Relaxed structures: C

In pure C, one C atom in 54 was replaced by B, Si or P. All runs used one cell of 54 atoms, in which the atoms and the lattice relaxed.

B substituting for C in C (Fd-3m), 1 in 54, relaxed in LDA (VASP):
{"group": "F-43m", "cell": {"a": 10.634}, "sites": [["B", "4a", 0, 0, 0], ["C", "4c", 0.25, 0.25, 0.25], ["C", "16e", 0.0833, 0.0833, 0.5833], ["C", "16e", 0.0854, 0.0854, 0.9146], ["C", "16e", 0.1666, 0.1666, 0.3334], ["C", "16e", 0.1667, 0.1667, 0.6667], ["C", "24f", 0, 0, 0.3332], ["C", "24g", 0.0831, 0.25, 0.75], ["C", "48h", 0.0006, 0.1668, 0.8332], ["C", "48h", 0.0832, 0.0832, 0.2499]]}

Si substituting for C in C (Fd-3m), 1 in 54, relaxed in LDA (VASP):
{"group": "F-43m", "cell": {"a": 10.721}, "sites": [["C", "4c", 0.25, 0.25, 0.25], ["C", "16e", 0.0833, 0.0833, 0.5833], ["C", "16e", 0.0926, 0.0926, 0.9074], ["C", "16e", 0.1665, 0.1665, 0.6665], ["C", "16e", 0.1666, 0.1666, 0.3334], ["C", "24f", 0, 0, 0.3336], ["C", "24g", 0.0826, 0.25, 0.75], ["C", "48h", 0.0011, 0.1687, 0.8313], ["C", "48h", 0.0832, 0.0832, 0.2504], ["Si", "4a", 0, 0, 0]]}

P substituting for C in C (Fd-3m), 1 in 54, relaxed in LDA (VASP):
{"group": "F-43m", "cell": {"a": 10.714}, "sites": [["C", "4c", 0.25, 0.25, 0.25], ["C", "16e", 0.0832, 0.0832, 0.5832], ["C", "16e", 0.0913, 0.0913, 0.9087], ["C", "16e", 0.1666, 0.1666, 0.6666], ["C", "16e", 0.1666, 0.1666, 0.3334], ["C", "24f", 0, 0, 0.3336], ["C", "24g", 0.0832, 0.25, 0.75], ["C", "48h", 0.0005, 0.1687, 0.8313], ["C", "48h", 0.0832, 0.0832, 0.2505], ["P", "4a", 0, 0, 0]]}
